Fe2CoPt3NiRh (Pmm2)

Fe2CoPt3NiRh was modelled from Fe2CoPt3Ni2 (Pmm2; itself made from Ni3Fe by substitution) by making a 1 + 1 superlattice of Ni and Rh (100) planes ({100} on the underlying tetragonal axes).

VASP relaxed the cell in PBE, with PBE PAW potentials (Fe, Co, Ni, Rh_pv, Pt), a 450 eV cutoff, Gaussian smearing of 0.1 eV. That geometry also served for rSCAN (VASP). A copy was also relaxed with the machine-learned potential SevenNet-0.

Computing times, on virtual CPUs of a shared server
Method | k-points | One run
PBE (VASP) | 10×10×5 | 2.8 min on 8 CPUs
rSCAN (VASP) | 10×10×5 | 8.8 min on 16 CPUs
SevenNet-0 | n/a | under 1 s on 1 CPU
One run is the wall time to compute the 8-atom cell from scratch, at fixed geometry with those k-points, plus any analysis of its bands, orbitals and charges, which differs between methods.

The density of states is a broadened average over interpolated bands, and can be 20% or more from the value at the Fermi level itself. The spins were started parallel, and another order may lie lower.

The crystal is orthorhombic (Pmm2). Its primitive cell in POSCAR format:
Fe2CoPt3NiRh
1.0
0 0 3.8148
3.8069 0 0
0 7.4578 0
Fe Co Rh Ni Pt
2 1 1 1 3
Direct
0 0 0.9946
0 0 0.5048
0.5 0 0.7422
0 0.5 0.2588
0.5 0.5 0.5039
0.5 0 0.2625
0.5 0.5 0.9949
0 0.5 0.7382

Property | PBE | SevenNet-0 | rSCAN
Formation energy (eV/atom) | −0.157 | −0.086 | n/a
Spin moment per atom (μB) | 1.27 | n/a | 1.37
Volume per atom (Å³) | 13.54 | 13.36 | n/a
Bulk modulus (GPa) | n/a | 169 | n/a
Density of states within 0.4 eV of E_F (states/eV per atom) | 0.91 | n/a | 0.58

It has no band gap in PBE.

At 0 K, SevenNet-0 finds no imaginary vibration in a supercell of 32 atoms.